YAuOTe (P3m1)

YAuOTe was modelled from YCuOTe (P3m1; itself made from ZnO by substitution) by replacing Cu by Au.

VASP relaxed the cell in PBE, with PBE PAW potentials (O, Y_sv, Te, Au), a 520 eV cutoff, Gaussian smearing of 0.1 eV. A copy was also relaxed with the machine-learned potential MACE-MPA-0 and PBEsol (GPAW).

Computing times, on virtual CPUs of a shared server
Method | k-points | One run
PBE (VASP) | 10×10×6 | not given
PBEsol (GPAW) | 10×10×6 | 2.2 min on 2 CPUs
LAK (VASP) | 10×10×6 | not given
MACE-MPA-0 | n/a | under 1 s on 1 CPU
One run is the wall time to compute the 4-atom cell from scratch, at fixed geometry with those k-points, plus any analysis of its bands, orbitals and charges, which differs between methods.

A machine-learned potential finds that this structure, once disturbed, distorts and gains at least 238 meV per atom. The density of states is a broadened average over interpolated bands, and can be 20% or more from the value at the Fermi level itself. The Fermi velocity is from interpolated bands, which at times puts it 10 to 20% too low.

data_YAuOTe
_symmetry_space_group_name_H-M 'P3m1'
_symmetry_Int_Tables_number 156
_cell_length_a 4.055
_cell_length_b 4.055
_cell_length_c 6.586
_cell_angle_alpha 90
_cell_angle_beta 90
_cell_angle_gamma 120
loop_
_atom_site_label
_atom_site_fract_x
_atom_site_fract_y
_atom_site_fract_z
O1 0.3333 0.6667 0.9255
Au1 0.3333 0.6667 0.5703
Y1 0 0 0.8938
Te1 0 0 0.371

Property | PBE | MACE-MPA-0 | PBEsol
Formation energy (eV/atom) | −1.357 | −1.403 | −1.373
Volume per atom (Å³) | 23.45 | 23.51 | 22.36
Density of states at E_F (states/eV per atom) | 0.31 | n/a | 0.34
Mean Fermi velocity (10⁵ m/s) | 3.0 | n/a | 3.0

It has no band gap in PBE.

At 0 K, MACE-MPA-0 finds it unstable against strain.